NbWTe4 (Pmn21)

The starting structure is that of WTe2 (Pmn2_1), with half of the W replaced by Nb in one ordered arrangement.

GPAW relaxed the cell in PBE+D3(BJ), with GPAW's PBE PAW data sets, plane waves to 500 eV, Gaussian smearing of 0.1 eV, D3(BJ) dispersion.

Computing times, on virtual CPUs of a shared server
Method | k-points | One run
PBE+D3(BJ) (GPAW) | 10×5×3 | 90 s on 8 CPUs
One run is the wall time to compute the 12-atom cell from scratch, at fixed geometry with those k-points, plus any analysis of its bands, orbitals and charges, which differs between methods.

The density of states is a broadened average over interpolated bands, and can be 20% or more from the value at the Fermi level itself.

Property | PBE+D3(BJ)
Formation energy (eV/atom) | −0.274
Volume per atom (Å³) | 24.68
Density of states within 0.4 eV of E_F (states/eV per atom) | 0.37

It has no band gap in PBE+D3(BJ), and the states at the Fermi level are mainly Te p, Nb d and W d.

data_NbWTe4
_symmetry_space_group_name_H-M 'Pmn21'
_symmetry_Int_Tables_number 31
_cell_length_a 3.496
_cell_length_b 6.456
_cell_length_c 13.122
_cell_angle_alpha 90
_cell_angle_beta 90
_cell_angle_gamma 90
loop_
_atom_site_label
_atom_site_fract_x
_atom_site_fract_y
_atom_site_fract_z
Nb1 0 0.5534 0.5003
Te1 0 0.1581 0.4012
Te2 0 0.3394 0.8477
Te3 0 0.8177 0.6661
Te4 0 0.7026 0.1151
W1 0 0.0871 0.0148